Relaxed structures: In3GaPSb3

In In3GaPSb3, a fraction x of the In atoms was replaced by Al. Every composition used one cell of 8 atoms with 3 of these sites, and the atoms and the lattice relaxed.

In3GaPSb3 (Amm2), relaxed in r2SCAN (our DFT code):
{"group": "Amm2", "cell": {"a": 4.436, "b": 8.938, "c": 12.607}, "sites": [["Ga", "2b", 0.5, 0, 0.4886], ["In", "2b", 0.5, 0, 0.0014], ["In", "4d", 0, 0.2334, 0.2568], ["P", "2a", 0, 0, 0.3835], ["Sb", "2a", 0, 0, 0.8722], ["Sb", "4e", 0.5, 0.24, 0.6204]]}

In3GaPSb3 (Amm2), relaxed in SCAN+rVV10 (VASP):
{"group": "Amm2", "cell": {"a": 4.394, "b": 8.88, "c": 12.522}, "sites": [["Ga", "2b", 0.5, 0, 0.4883], ["In", "2b", 0.5, 0, 0.002], ["In", "4d", 0, 0.2334, 0.2571], ["P", "2a", 0, 0, 0.383], ["Sb", "2a", 0, 0, 0.8719], ["Sb", "4e", 0.5, 0.2399, 0.6203]]}

In3GaPSb3 (Amm2), relaxed in r2SCAN+D3(BJ) (our DFT code):
{"group": "Amm2", "cell": {"a": 4.409, "b": 8.893, "c": 12.543}, "sites": [["Ga", "2b", 0.5, 0, 0.4883], ["In", "2b", 0.5, 0, 0.0017], ["In", "4d", 0, 0.2332, 0.2569], ["P", "2a", 0, 0, 0.3837], ["Sb", "2a", 0, 0, 0.872], ["Sb", "4e", 0.5, 0.2395, 0.6203]]}

In3GaPSb3 (Amm2), relaxed in HISS+SOC (our DFT code):
{"group": "Amm2", "cell": {"a": 4.401, "b": 8.864, "c": 12.508}, "sites": [["Ga", "2b", 0.5, 0, 0.4891], ["In", "2b", 0.5, 0, 0.001], ["In", "4d", 0, 0.2339, 0.2566], ["P", "2a", 0, 0, 0.383], ["Sb", "2a", 0, 0, 0.8723], ["Sb", "4e", 0.5, 0.2407, 0.6206]]}

In3GaPSb3 (Amm2), relaxed in HSE06 (our DFT code):
{"group": "Amm2", "cell": {"a": 4.433, "b": 8.928, "c": 12.594}, "sites": [["Ga", "2b", 0.5, 0, 0.4891], ["In", "2b", 0.5, 0, 0.001], ["In", "4d", 0, 0.2338, 0.2567], ["P", "2a", 0, 0, 0.3831], ["Sb", "2a", 0, 0, 0.8722], ["Sb", "4e", 0.5, 0.2407, 0.6206]]}

In3GaPSb3 (Amm2), relaxed in LDA (CP2K):
{"group": "Amm2", "cell": {"a": 4.377, "b": 8.818, "c": 12.434}, "sites": [["Ga", "2b", 0.5, 0, 0.4871], ["In", "2b", 0.5, 0, 0.0024], ["In", "4d", 0, 0.2332, 0.2567], ["P", "2a", 0, 0, 0.3837], ["Sb", "2a", 0, 0, 0.8724], ["Sb", "4e", 0.5, 0.2389, 0.6205]]}

AlIn2GaPSb3 (Pm), relaxed in PBEsol (our DFT code):
{"group": "Pm", "cell": {"a": 7.524, "b": 4.352, "c": 7.594, "beta": 109.31}, "sites": [["Al", "1a", 0.0276, 0, 0.5126], ["Ga", "1b", 0.4872, 0.5, 0.5114], ["In", "1a", 0.4889, 0, 0.9746], ["In", "1b", 0.9957, 0.5, 0.9949], ["P", "1a", 0.3729, 0, 0.6119], ["Sb", "1a", 0.8771, 0, 0.144], ["Sb", "1b", 0.3794, 0.5, 0.14], ["Sb", "1b", 0.8713, 0.5, 0.6107]]}

AlIn2GaPSb3 (Pm), relaxed in SCAN+rVV10 (VASP):
{"group": "Pm", "cell": {"a": 7.519, "b": 4.351, "c": 7.578, "beta": 109.32}, "sites": [["Al", "1a", 0.0279, 0, 0.512], ["Ga", "1b", 0.4873, 0.5, 0.5098], ["In", "1a", 0.4919, 0, 0.9801], ["In", "1b", 0.9938, 0.5, 0.9931], ["P", "1a", 0.3722, 0, 0.615], ["Sb", "1a", 0.879, 0, 0.1426], ["Sb", "1b", 0.3769, 0.5, 0.1384], ["Sb", "1b", 0.8709, 0.5, 0.6091]]}

AlIn2GaPSb3 (Pm), relaxed in r2SCAN+D3(BJ) (our DFT code):
{"group": "Pm", "cell": {"a": 7.519, "b": 4.35, "c": 7.591, "beta": 109.28}, "sites": [["Al", "1a", 0.0262, 0, 0.5118], ["Ga", "1b", 0.4881, 0.5, 0.51], ["In", "1a", 0.4894, 0, 0.9748], ["In", "1b", 0.996, 0.5, 0.9962], ["P", "1a", 0.3717, 0, 0.6115], ["Sb", "1a", 0.8772, 0, 0.1441], ["Sb", "1b", 0.3795, 0.5, 0.1396], ["Sb", "1b", 0.872, 0.5, 0.612]]}

AlIn2GaPSb3 (Pm), relaxed in HISS+SOC (our DFT code):
{"group": "Pm", "cell": {"a": 7.512, "b": 4.344, "c": 7.569, "beta": 109.3}, "sites": [["Al", "1a", 0.0253, 0, 0.5112], ["Ga", "1b", 0.4884, 0.5, 0.5091], ["In", "1a", 0.4901, 0, 0.9761], ["In", "1b", 0.9963, 0.5, 0.9972], ["P", "1a", 0.3719, 0, 0.6126], ["Sb", "1a", 0.8771, 0, 0.1425], ["Sb", "1b", 0.3789, 0.5, 0.1381], ["Sb", "1b", 0.872, 0.5, 0.6132]]}

AlIn2GaPSb3 (Pm), relaxed in HSE06 (our DFT code):
{"group": "Pm", "cell": {"a": 7.557, "b": 4.372, "c": 7.617, "beta": 109.32}, "sites": [["Al", "1a", 0.0256, 0, 0.5113], ["Ga", "1b", 0.4882, 0.5, 0.5092], ["In", "1a", 0.4899, 0, 0.976], ["In", "1b", 0.9961, 0.5, 0.9971], ["P", "1a", 0.3713, 0, 0.6123], ["Sb", "1a", 0.8773, 0, 0.1433], ["Sb", "1b", 0.3789, 0.5, 0.1381], ["Sb", "1b", 0.8727, 0.5, 0.6127]]}

AlIn2GaPSb3 (Pm), relaxed in LDA (CP2K):
{"group": "Pm", "cell": {"a": 7.463, "b": 4.32, "c": 7.532, "beta": 109.3}, "sites": [["Al", "1a", 0.0257, 0, 0.512], ["Ga", "1b", 0.4876, 0.5, 0.5113], ["In", "1a", 0.4893, 0, 0.9748], ["In", "1b", 0.9965, 0.5, 0.9956], ["P", "1a", 0.372, 0, 0.6114], ["Sb", "1a", 0.8774, 0, 0.1437], ["Sb", "1b", 0.3801, 0.5, 0.1399], ["Sb", "1b", 0.8715, 0.5, 0.6113]]}

Al2InGaPSb3 (Amm2), relaxed in PBEsol (our DFT code):
{"group": "Amm2", "cell": {"a": 4.29, "b": 8.606, "c": 12.123}, "sites": [["Al", "4d", 0, 0.2288, 0.2574], ["Ga", "2b", 0.5, 0, 0.4904], ["In", "2b", 0.5, 0, 0.9978], ["P", "2a", 0, 0, 0.3779], ["Sb", "2a", 0, 0, 0.8595], ["Sb", "4e", 0.5, 0.2434, 0.6298]]}

Al2InGaPSb3 (Amm2), relaxed in SCAN+rVV10 (VASP):
{"group": "Amm2", "cell": {"a": 4.29, "b": 8.596, "c": 12.122}, "sites": [["Al", "4d", 0, 0.2315, 0.2573], ["Ga", "2b", 0.5, 0, 0.4882], ["In", "2b", 0.5, 0, 0.0003], ["P", "2a", 0, 0, 0.3749], ["Sb", "2a", 0, 0, 0.863], ["Sb", "4e", 0.5, 0.2416, 0.6295]]}

Al2InGaPSb3 (Amm2), relaxed in r2SCAN+D3(BJ) (our DFT code):
{"group": "Amm2", "cell": {"a": 4.287, "b": 8.593, "c": 12.114}, "sites": [["Al", "4d", 0, 0.2302, 0.2572], ["Ga", "2b", 0.5, 0, 0.4904], ["In", "2b", 0.5, 0, 0.9983], ["P", "2a", 0, 0, 0.3768], ["Sb", "2a", 0, 0, 0.8604], ["Sb", "4e", 0.5, 0.2431, 0.6298]]}

Al2InGaPSb3 (Amm2), relaxed in HSE06 (our DFT code):
{"group": "Amm2", "cell": {"a": 4.308, "b": 8.623, "c": 12.168}, "sites": [["Al", "4d", 0, 0.231, 0.257], ["Ga", "2b", 0.5, 0, 0.4903], ["In", "2b", 0.5, 0, 0.9983], ["P", "2a", 0, 0, 0.3761], ["Sb", "2a", 0, 0, 0.8614], ["Sb", "4e", 0.5, 0.2434, 0.6299]]}

Al3GaPSb3 (Amm2), relaxed in r2SCAN (our DFT code):
{"group": "Amm2", "cell": {"a": 4.244, "b": 8.487, "c": 11.998}, "sites": [["Al", "2b", 0.5, 0, 0.9983], ["Al", "4d", 0, 0.2323, 0.2572], ["Ga", "2b", 0.5, 0, 0.4893], ["P", "2a", 0, 0, 0.3759], ["Sb", "2a", 0, 0, 0.8716], ["Sb", "4e", 0.5, 0.2493, 0.1252]]}

Al3GaPSb3 (Amm2), relaxed in PBEsol (our DFT code):
{"group": "Amm2", "cell": {"a": 4.228, "b": 8.463, "c": 11.959}, "sites": [["Al", "2b", 0.5, 0, 0.998], ["Al", "4d", 0, 0.2313, 0.2573], ["Ga", "2b", 0.5, 0, 0.4893], ["P", "2a", 0, 0, 0.377], ["Sb", "2a", 0, 0, 0.8707], ["Sb", "4e", 0.5, 0.2494, 0.1252]]}

Al3GaPSb3 (Amm2), relaxed in SCAN+rVV10 (VASP):
{"group": "Amm2", "cell": {"a": 4.231, "b": 8.453, "c": 11.983}, "sites": [["Al", "2b", 0.5, 0, 0.0007], ["Al", "4d", 0, 0.2344, 0.2573], ["Ga", "2b", 0.5, 0, 0.4866], ["P", "2a", 0, 0, 0.3735], ["Sb", "2a", 0, 0, 0.8739], ["Sb", "4e", 0.5, 0.2481, 0.6253]]}

Al3GaPSb3 (Amm2), relaxed in r2SCAN+D3(BJ) (our DFT code):
{"group": "Amm2", "cell": {"a": 4.221, "b": 8.448, "c": 11.94}, "sites": [["Al", "2b", 0.5, 0, 0.9983], ["Al", "4d", 0, 0.232, 0.2573], ["Ga", "2b", 0.5, 0, 0.4893], ["P", "2a", 0, 0, 0.3763], ["Sb", "2a", 0, 0, 0.8712], ["Sb", "4e", 0.5, 0.2495, 0.1252]]}

Al3GaPSb3 (Amm2), relaxed in HISS+SOC (our DFT code):
{"group": "Amm2", "cell": {"a": 4.218, "b": 8.444, "c": 11.934}, "sites": [["Al", "2b", 0.5, 0, 0.9984], ["Al", "4d", 0, 0.2324, 0.2571], ["Ga", "2b", 0.5, 0, 0.4893], ["P", "2a", 0, 0, 0.3763], ["Sb", "2a", 0, 0, 0.8717], ["Sb", "4e", 0.5, 0.2497, 0.125]]}

Al3GaPSb3 (Amm2), relaxed in HSE06 (our DFT code):
{"group": "Amm2", "cell": {"a": 4.24, "b": 8.48, "c": 11.99}, "sites": [["Al", "2b", 0.5, 0, 0.9984], ["Al", "4d", 0, 0.2323, 0.2571], ["Ga", "2b", 0.5, 0, 0.4892], ["P", "2a", 0, 0, 0.3759], ["Sb", "2a", 0, 0, 0.8717], ["Sb", "4e", 0.5, 0.2493, 0.1253]]}
